Relaxed structures: Na3SbS4

In Na3SbS4, a fraction x of the S atoms was replaced by Se. Every composition used one cell of 8 atoms with 4 of these sites, and the atoms and the lattice relaxed.

Na3SbS4 (I-43m), relaxed in PBE:
{"group": "I-43m", "cell": {"a": 7.254}, "sites": [["Na", "6b", 0, 0, 0.5], ["S", "8c", 0.1884, 0.1884, 0.8116], ["Sb", "2a", 0, 0, 0]]}

Na3SbSe3S (R3m), relaxed in r2SCAN:
{"group": "R3m", "cell": {"a": 10.707, "c": 6.228}, "sites": [["Na", "9b", 0.1786, 0.3573, 0.3074], ["S", "3a", 0, 0, 0.6409], ["Sb", "3a", 0, 0, 0.017], ["Se", "9b", 0.2055, 0.4111, 0.8066]]}

Na3SbSe4 (I-43m), relaxed in PBE:
{"group": "I-43m", "cell": {"a": 7.567}, "sites": [["Na", "6b", 0, 0, 0.5], ["Sb", "2a", 0, 0, 0], ["Se", "8c", 0.1922, 0.1922, 0.8078]]}
